Relaxed structures: Na

The crystal structure of Na was changed from bcc to C2/m, hcp or fcc. The composition was held, and the atoms and the lattice relaxed within each structure's symmetry.

Na (Im-3m), relaxed in PBE+D3(BJ) (VASP):
{"group": "Im-3m", "cell": {"a": 4.058}, "sites": [["Na", "2a", 0, 0, 0]]}

Na (Im-3m), relaxed in r2SCAN (VASP):
{"group": "Im-3m", "cell": {"a": 4.256}, "sites": [["Na", "2a", 0, 0, 0]]}

Na (C2/m), relaxed in PW91 (SIESTA):
{"group": "C2/m", "cell": {"a": 6.468, "b": 3.755, "c": 9.306, "beta": 103.84}, "sites": [["Na", "2a", 0, 0, 0], ["Na", "4i", 0.2275, 0, 0.665]]}

Na (P63/mmc), relaxed in PW91 (SIESTA):
{"group": "P6_3/mmc", "cell": {"a": 3.745, "c": 6.023}, "sites": [["Na", "2c", "1/3", "2/3", 0.25]]}

Na (Fm-3m), relaxed in PBE+D3(BJ) (VASP):
{"group": "Fm-3m", "cell": {"a": 5.114}, "sites": [["Na", "4a", 0, 0, 0]]}

Na (Fm-3m), relaxed in r2SCAN (VASP):
{"group": "Fm-3m", "cell": {"a": 5.291}, "sites": [["Na", "4a", 0, 0, 0]]}

Na (Fm-3m), relaxed in PW91 (SIESTA):
{"group": "Fm-3m", "cell": {"a": 5.271}, "sites": [["Na", "4a", 0, 0, 0]]}
